Crystal record: Rb2PuO2Br4 (C2/m)

Rb2PuO2Br4 was modelled from Cs2PuO2Cl4 (C2/m) by replacing Cl by Br, then replacing Cs by Rb.

PBEsol: plane-wave DFT (VASP), gave the structure
HSE06: hybrid DFT (VASP), at the PBEsol geometry

Computing times, on virtual CPUs of a shared Intel Xeon server
Method | k-points | One run
PBEsol (VASP) | 4×4×4 | 3.1 min on 6 CPUs
r2SCAN (VASP) | 4×4×4 | 7.7 min on 4 CPUs
HSE06 (VASP) | 2×2×3 | 13 min on 12 CPUs
One run is the wall time to compute the 9-atom cell from scratch, at fixed geometry with those k-points, plus any analysis of its bands, orbitals and charges, which differs between methods.

The cell's proportions changed by 45% as it relaxed. A machine-learned potential finds that this structure, once disturbed, distorts and gains at least 13 meV per atom. The formation energy's elemental references include the Br2 molecule. In compounds of U, Np and Pu the orbital moment opposes the spin and is usually the larger, so a spin moment doesn't compare with a measured moment. Spin-orbit coupling is left out of the properties listed below, though it is strong in a 5f shell. Spin-orbit coupling splits 5f bands by about 1 eV, so the gaps, masses and densities of states of a method without it are rough. Energies that count from Pu use its fcc form with parallel spins, and not the stable α phase. PBEsol: Without a Hubbard U, the 5f levels lie too near the Fermi level, and PBEsol's volumes for magnetic 5f compounds are typically 4 to 5% below the measured ones. HSE06: A partly filled 5f shell can settle in one of several states, which need not be the lowest, nor the same in every cell. The spins were started parallel, and another order may lie lower.

The crystal is monoclinic (C2/m). Its primitive cell in POSCAR format:
Rb2PuO2Br4
1.0
5.915 -3.8319 0.9025
5.915 3.8319 0.9025
0.0889 0 6.0458
O Br Rb Pu
2 4 2 1
Direct
0.1191 0.1191 0.1392
0.8809 0.8809 0.8608
0.847 0.3674 0.7246
0.153 0.6326 0.2754
0.6326 0.153 0.2754
0.3674 0.847 0.7246
0.3451 0.3451 0.7942
0.6549 0.6549 0.2058
0 0 0

Band gap (eV): HSE06 gives 2.09
Formation energy (eV/atom): PBEsol gives −1.988
Spin moment per atom (μB): PBEsol gives 0.22, HSE06 gives 0.22
Volume per atom (Å³): PBEsol gives 30.38

r2SCAN in the program VASP disagrees on the band gap, giving 0.46 eV. The machine-learned potential MACE-MPA-0 disagrees on the volume per atom, giving 36.06 Å³.

At 0 K, the machine-learned potential MACE-MPA-0 finds it unstable against strain.